Computed properties of VH4O2I2 (C2/m)

This crystal was derived from VH4O2Cl2 (C2/m) by replacing Cl by I.

How was it computed?
PBEsol: plane-wave DFT (VASP), gave the structure
HSE06: hybrid DFT (Quantum ESPRESSO), at the PBEsol geometry
r2SCAN: meta-GGA DFT (GPAW), relaxed for itself

Computing times, on virtual CPUs of a shared Intel Xeon server
Method | k-points | One run
PBEsol (VASP) | 4×4×7 | not given
r2SCAN (GPAW) | 4×4×7 | 6.2 min on 8 CPUs
MS-B86bl (VASP) | 4×4×7 | not given
HSE06 (Quantum ESPRESSO) | 3×3×4 | not given
DD-r2SCANH (VASP) | 3×3×4 | not given
PBEsol+DMFT (w2dynamics) | 10×6×6 | not given
One run is the wall time to compute the 9-atom cell from scratch, at fixed geometry with those k-points, plus any analysis of its bands, orbitals and charges, which differs between methods. One run of DD-r2SCANH (VASP) leaves out the run for its permittivity. DMFT's k-points and times are for primitive cells, which can have fewer atoms, and one run covers its bands and all the iterations of its loop.

The cell's proportions changed by 34% as it relaxed. The relaxed crystal lies within 0.1 Å of the higher symmetry Immm. In a test of crystals so near a higher symmetry, about one in twenty had stopped over 1 meV per atom short of its minimum. Spin-orbit coupling is left out of the properties listed below, though the crystal holds I. The formation energy's elemental references include the I2 molecule. Bulk VH4O2I2 was computed with parallel spins. At its relaxed geometry under PBEsol, the lower of two antiparallel starts ends within 15 meV per magnetic atom, so the true order is left open.

What does the calculation predict?
Property | Method and value
Band gap (eV) | PBEsol gives 0.73, HSE06 gives 3.48, r2SCAN gives 1.80
Formation energy (eV/atom) | PBEsol gives −0.944, r2SCAN gives −1.046
Spin moment per atom (μB) | PBEsol gives 0.33, HSE06 gives 0.33, r2SCAN gives 0.33
Volume per atom (Å³) | PBEsol gives 17.97, r2SCAN gives 19.31

In PBEsol the valence edge is mainly V d; the conduction edge is mainly V d. The hybrid DD-r2SCANH in the program VASP disagrees on the band gap, giving 5.06 eV. The machine-learned potential MACE-MPA-0 has no result, as it relaxes the crystal to another structure. Dynamical mean-field theory (PBEsol+DMFT in w2dynamics; U = 5.8 eV and J = 0.64 eV on V d; a static U of 3 eV on I p and 8 eV on O p) describes the paramagnet at 600 K. Such results depend on U and J, and a gap is typically 0.6 eV off. The paramagnet is an insulator, whose states are 88% V d just below the gap and 81% just above. It has a gap of about 3.1 eV and unscreened d moments of up to 3.0 μB.

What is known of its stability?
At 0 K, PBEsol finds it unstable against strain.

Where are the atoms?
The crystal is monoclinic, C2/m (No. 12), with a = 9.666 Å, b = 9.025 Å, c = 4.066 Å, β = 114.2°. Its sites are H 8j (0.091, 0.295, 0.094); O 4g (0, 0.231, 0); I 4i (0.218, 0, 0.713); V 2a (0, 0, 0).